Crystal record: LiTi2Fe6O13 (P1)

The starting structure is that of NaTi8O13 (R-3), with the Ti on one of its sites replaced by Fe, and Na replaced by Li.

VASP relaxed the atoms and the lattice in PBE+U, with PBE PAW potentials (Li_sv, O, Ti_pv, Fe_pv), a 520 eV cutoff, Gaussian smearing of 0.05 eV, U = 5.3 eV on Fe d and 4×4×4 k-points along the computed cell's own vectors. r2SCAN was run once at that geometry, with no U, from the same starting spins. The spins are collinear and spin–orbit coupling is left out, so no moment has an orbital part. An atom's moment is the part within a sphere round it, so the atoms' moments needn't add up to the cell's. In a test, such moments on V to Ni lay typically 0.2 to 0.4 μB from measured ordered moments. In a test, a search of spin orders like the one below ended with antiparallel spins for three in four known antiferromagnets, and with parallel ones for seven in eight ferromagnets.

Computing times, on virtual CPUs of a shared server
Method | k-points | Work | Runs | Total CPU time
PBE+U (VASP) | 4×4×4 | 1 cell of 22 atoms, relaxed | 24 | 24 h
r2SCAN (VASP) | 4×4×4 | 1 cell of 22 atoms, fixed geometry | 1 | 96 min
A total includes any relaxation, mostly from another method's geometry, and further runs for band edges, spin states, other properties or references, whose cells and meshes can differ.

A machine-learned potential finds that the relaxed structure, once disturbed, distorts and gains about 40 meV per atom or more. The PBE+U formation energy is against the pure elements, each relaxed by the same method but with no U on Fe. It includes the fitted corrections of Wang et al. (2021) that the Materials Project uses: −0.687 eV for each O and −2.256 eV for each Fe. In a test on known compounds, such values lay typically 0.05 eV per atom from measured enthalpies, and over 0.18 in one case of ten. It doesn't show whether the crystal is stable against other compounds.

Net spin moment of the 22-atom cell: PBE+U gives 19.00 μB, r2SCAN gives 19.00 μB
Formation energy: PBE+U gives −2.184 eV/atom
Volume: PBE+U gives 11.59 Å³ per atom

In PBE+U the state given has antiparallel spins that don't cancel, and a gap at the computed k-points. Its spins started with sizes of 5 μB on Fe. The crystal was first relaxed from a start with parallel spins, and two other patterns of signs were then tried at that geometry. The lower lay 63 meV per atom of Fe below the first state, so it was relaxed in its turn and is the one given. The first had parallel spins, with a net moment of 29.00 μB for this cell. An order that wasn't tried may lie lower. The relaxation kept the symmetry of the atoms and their starting spins. Any distortions of under 0.02 Å were then averaged out. The crystal started in the space group R-3 and ended in P1. That change may belong to this one state at 0 K, and need not be seen in a sample.

The crystal is triclinic, P1 (No. 1), with a = 6.546 Å, b = 6.554 Å, c = 6.608 Å, α = 73.4°, β = 74.0°, γ = 73.9°. These and the sites are of the conventional cell, and the computed one has 22 atoms.

Element | Site | Position | Spin moment in PBE+U (μB) | Spin moment in r2SCAN (μB)
Li | 1a | 0.8429, 0.3913, 0.5151 | 0.00 | 0.00
O | 1a | 0.9803, 0.0210, 0.9971 | 0.21 | 0.27
O | 1a | 0.5671, 0.1833, 0.2386 | 0.17 | 0.21
O | 1a | 0.2318, 0.5813, 0.1841 | −0.04 | −0.03
O | 1a | 0.1519, 0.2494, 0.5758 | 0.15 | 0.18
O | 1a | 0.3965, 0.8274, 0.7675 | 0.02 | 0.03
O | 1a | 0.7409, 0.4274, 0.8095 | 0.16 | 0.19
O | 1a | 0.7913, 0.7547, 0.4350 | 0.10 | 0.14
O | 1a | 0.9494, 0.3444, 0.2123 | 0.19 | 0.25
O | 1a | 0.1851, 0.9567, 0.3531 | 0.11 | 0.12
O | 1a | 0.3341, 0.2028, 0.9673 | 0.14 | 0.18
O | 1a | 0.0180, 0.6529, 0.7904 | 0.22 | 0.29
O | 1a | 0.7889, 0.0555, 0.6393 | 0.24 | 0.29
O | 1a | 0.6297, 0.8201, 0.0291 | 0.00 | 0.03
Ti | 1a | 0.2656, 0.2843, 0.2721 | 0.04 | 0.04
Ti | 1a | 0.7021, 0.7371, 0.7265 | 0.08 | 0.09
Fe | 1a | 0.9132, 0.6825, 0.1270 | 3.75 | 3.86
Fe | 1a | 0.1278, 0.9254, 0.6645 | 4.29 | 4.08
Fe | 1a | 0.6554, 0.1423, 0.9295 | 4.31 | 4.11
Fe | 1a | 0.0596, 0.3356, 0.8654 | 4.32 | 4.10
Fe | 1a | 0.8514, 0.0622, 0.3212 | 4.31 | 4.08
Fe | 1a | 0.3170, 0.8623, 0.0796 | −4.23 | −4.01